Relaxed structures: Ge2Sc2SeTe4

Films of Ge2Sc2SeTe4 with (010) faces were cut to different thicknesses. Each has the bulk's composition, and bare surfaces. Indices refer to the conventional cell of the ordered crystal (Cm). The in-plane lattice was held at the bulk's, and all atoms relaxed.

The (010) surface of Ge2Sc2SeTe4 (Cm), 5.8 Å film, relaxed in r2SCAN:
18
Lattice="9.3979 0.0206 0 -0.0783 9.3475 0 0 0 15.8819" pbc="T T F"
Te 6.437 8.605 6.108
Te 1.101 6.665 6.222
Se 8.166 2.885 6.445
Te 2.972 0.945 6.544
Ge 9.213 9.127 6.51
Te 4.627 4.665 6.622
Ge 7.363 5.348 6.633
Sc 5.715 1.911 6.87
Sc 3.816 7.631 6.916
Sc 8.554 2.967 8.966
Sc 0.977 6.575 9.011
Ge 2.703 0.664 9.249
Te 7.632 5.629 9.337
Te 9.287 9.349 9.26
Ge 4.553 4.443 9.372
Se 3.428 7.548 9.437
Te 5.839 2.001 9.66
Te 1.778 3.921 9.774

The (010) surface of Ge2Sc2SeTe4 (Cm), 5.8 Å film, relaxed in PBEsol:
18
Lattice="9.2448 0.0013 0 -0.0957 9.1064 0 0 0 15.8819" pbc="T T F"
Te 6.328 8.3 6.118
Te 1.029 6.456 6.268
Se 8.059 2.758 6.441
Te 2.876 0.934 6.539
Te 4.536 4.536 6.554
Ge 7.27 5.288 6.635
Ge 9.073 8.951 6.588
Sc 5.615 1.83 6.844
Sc 3.722 7.397 6.931
Sc 8.393 2.844 8.951
Sc 0.945 6.382 9.038
Ge 2.696 0.735 9.247
Ge 4.499 4.397 9.294
Te 7.451 5.487 9.343
Te 9.111 9.09 9.327
Se 3.389 7.311 9.441
Te 5.699 1.903 9.614
Te 1.754 3.746 9.764

The (010) surface of Ge2Sc2SeTe4 (Cm), 8.6 Å film, relaxed in r2SCAN:
27
Lattice="9.3979 0.0206 0 -0.0783 9.3475 0 0 0 18.7638" pbc="T T F"
Te 6.461 8.609 6.064
Te 2.871 0.926 6.373
Te 4.708 4.713 6.371
Te 1.17 6.592 6.459
Sc 5.673 1.906 6.58
Ge 7.362 5.193 6.609
Ge 0.11 9.061 6.563
Se 8.136 2.793 6.695
Sc 3.859 7.678 6.78
Te 9.321 0.077 9.382
Ge 2.611 0.951 9.382
Te 5.538 1.952 9.382
Sc 8.373 3.007 9.382
Te 1.752 3.798 9.382
Ge 4.469 4.521 9.382
Te 7.534 5.78 9.382
Sc 1.01 6.593 9.382
Se 3.545 7.65 9.382
Sc 3.859 7.678 11.984
Se 8.136 2.793 12.068
Sc 5.673 1.906 12.184
Ge 7.362 5.193 12.155
Ge 0.11 9.061 12.201
Te 1.17 6.592 12.305
Te 2.871 0.926 12.391
Te 4.708 4.713 12.393
Te 6.461 8.609 12.7

The (010) surface of Ge2Sc2SeTe4 (Cm), 8.6 Å film, relaxed in PBEsol:
27
Lattice="9.2448 0.0013 0 -0.0957 9.1064 0 0 0 18.7638" pbc="T T F"
Te 6.382 8.307 6.12
Te 2.819 0.921 6.405
Te 4.599 4.581 6.401
Te 1.095 6.378 6.493
Sc 5.592 1.842 6.611
Ge 7.257 5.109 6.631
Ge 0.03 8.864 6.589
Se 8.048 2.683 6.713
Sc 3.757 7.447 6.8
Te 9.137 0.064 9.382
Ge 2.585 0.935 9.382
Te 5.458 1.844 9.382
Sc 8.227 2.923 9.382
Te 1.725 3.688 9.382
Ge 4.445 4.463 9.382
Te 7.352 5.679 9.382
Sc 0.965 6.431 9.382
Se 3.509 7.395 9.382
Sc 3.757 7.447 11.963
Se 8.048 2.683 12.05
Ge 7.257 5.109 12.133
Sc 5.592 1.842 12.153
Ge 0.03 8.864 12.175
Te 1.095 6.378 12.271
Te 2.819 0.921 12.359
Te 4.599 4.581 12.362
Te 6.382 8.307 12.644

The (010) surface of Ge2Sc2SeTe4 (Cm), 11.5 Å film, relaxed in r2SCAN:
36
Lattice="9.3979 0.0206 0 -0.0783 9.3475 0 0 0 21.6457" pbc="T T F"
Te 6.469 8.581 6.039
Te 1.158 6.636 6.295
Te 3.006 0.873 6.375
Te 4.689 4.666 6.381
Ge 9.268 9.092 6.422
Ge 7.45 5.248 6.518
Se 8.206 2.809 6.589
Sc 5.745 1.89 6.714
Sc 3.869 7.592 6.909
Ge 2.621 0.825 9.108
Sc 0.967 6.589 9.136
Te 9.345 0.051 9.157
Sc 8.461 3.004 9.209
Ge 4.511 4.512 9.163
Te 7.564 5.712 9.209
Te 1.797 3.835 9.442
Te 5.638 1.998 9.499
Se 3.475 7.62 9.472
Te 0.9 6.662 12.147
Se 8.213 2.956 12.173
Te 6.457 8.519 12.204
Te 2.904 1.028 12.437
Sc 3.722 7.667 12.437
Sc 5.705 1.926 12.51
Te 4.607 4.714 12.489
Ge 7.281 5.509 12.537
Ge 9.17 9.196 12.483
Sc 8.608 2.928 14.737
Sc 1.007 6.553 14.932
Ge 2.79 0.564 15.127
Se 3.468 7.473 15.057
Ge 4.608 4.408 15.224
Te 7.666 5.558 15.271
Te -0.05 9.33 15.265
Te 5.896 1.972 15.351
Te 1.809 3.897 15.607

The (010) surface of Ge2Sc2SeTe4 (Cm), 11.5 Å film, relaxed in PBEsol:
36
Lattice="9.2448 0.0013 0 -0.0957 9.1064 0 0 0 21.6457" pbc="T T F"
Te 6.364 8.279 6.105
Te 2.916 0.86 6.422
Te 4.588 4.538 6.399
Te 1.089 6.429 6.365
Ge 9.128 8.911 6.546
Se 8.102 2.701 6.638
Ge 7.338 5.186 6.592
Sc 5.651 1.816 6.751
Sc 3.778 7.362 6.971
Ge 2.591 0.86 9.169
Sc 8.3 2.89 9.243
Ge 4.484 4.454 9.187
Sc 0.935 6.405 9.186
Te 9.169 0.025 9.28
Te 7.381 5.584 9.291
Te 5.522 1.878 9.51
Te 1.767 3.696 9.513
Se 3.437 7.365 9.522
Se 8.107 2.812 12.124
Te 0.851 6.43 12.136
Te 6.342 8.25 12.133
Te 2.806 1.03 12.355
Te 4.499 4.577 12.366
Sc 3.63 7.443 12.402
Sc 5.606 1.853 12.46
Ge 7.166 5.414 12.477
Ge 9.059 9.008 12.459
Sc 8.448 2.809 14.675
Sc 0.981 6.369 14.895
Se 3.431 7.253 15.008
Ge 2.763 0.632 15.054
Ge 4.553 4.357 15.099
Te 7.491 5.414 15.224
Te -0.082 9.091 15.247
Te 5.759 1.877 15.28
Te 1.79 3.726 15.541
